Crystal record: TaHfMo2P4 (Pmm2)

This crystal was derived from TaNbMo2P4 (Pmm2; itself made from MoP by substitution) by replacing Nb by Hf.

Method
Our DFT code relaxed the cell in r2SCAN, with our DFT code's soft PAW datasets, plane waves to 500 eV, Gaussian smearing of 0.1 eV. A copy was also relaxed with the hybrid HSE06 (our DFT code).

Computing times, on virtual CPUs of a shared AMD EPYC server
Method | k-points | One run
r2SCAN (our DFT code) | 11×6×6 | 1.7 min on 1 CPU
mBEEF (VASP) | 11×6×6 | not given
r2SCAN+SOC (our DFT code) | 11×6×6 | 2.5 min on 2 CPUs
HSE06 (our DFT code) | 9×5×5 | 75 s on 4 CPUs
One run is the wall time to compute the 8-atom cell from scratch, at fixed geometry with those k-points, plus any analysis of its bands, orbitals and charges, which differs between methods.

The formation energy's elemental references include orthorhombic P. The resistivity is only the part that phonons cause in a perfect, ordered crystal, by the Boltzmann equation with harmonic phonons and no thermal expansion. In tests, half of 74 compounds measured 1.1 to 2 times r2SCAN's value, or 1.2 to 2.1 times PBEsol's, in part from their defects. A quarter measured more, carbides often several times as much, and a few about a third less than was computed. Spin-orbit coupling is left out, and can matter with Hf or Ta: in tests with Ta, W, Re, Ir and Pt, leaving it out put the resistivity 4 to 36% low. The mean over directions is the inverse of the mean conductivity, and is near a polycrystal's value. HSE06 tends to make a metal's bands too wide and its moments too large, so a GGA is often nearer to measurement.

Properties
Property | r2SCAN | HSE06
Formation energy (eV/atom) | −0.906 | −0.941
Volume per atom (Å³) | 15.60 | 15.35
Resistivity from phonons at 300 K (mean over directions), in μΩ cm | 38.1 | n/a
Bulk modulus (GPa) | n/a | 207

It has no band gap in r2SCAN. It has none in HSE06 either.

Stability
At 0 K, r2SCAN finds no imaginary vibration in a supercell of 128 atoms.

Structure
data_TaHfMo2P4
_symmetry_space_group_name_H-M 'Pmm2'
_symmetry_Int_Tables_number 25
_cell_length_a 3.312
_cell_length_b 6.555
_cell_length_c 5.746
_cell_angle_alpha 90
_cell_angle_beta 90
_cell_angle_gamma 90
loop_
_atom_site_label
_atom_site_fract_x
_atom_site_fract_y
_atom_site_fract_z
P1 0.5 0.2512 0.8372
P2 0 0.2595 0.3307
Hf1 0.5 0 0.5006
Mo1 0 0 0.9973
Mo2 0.5 0.5 0.499
Ta1 0 0.5 0.0008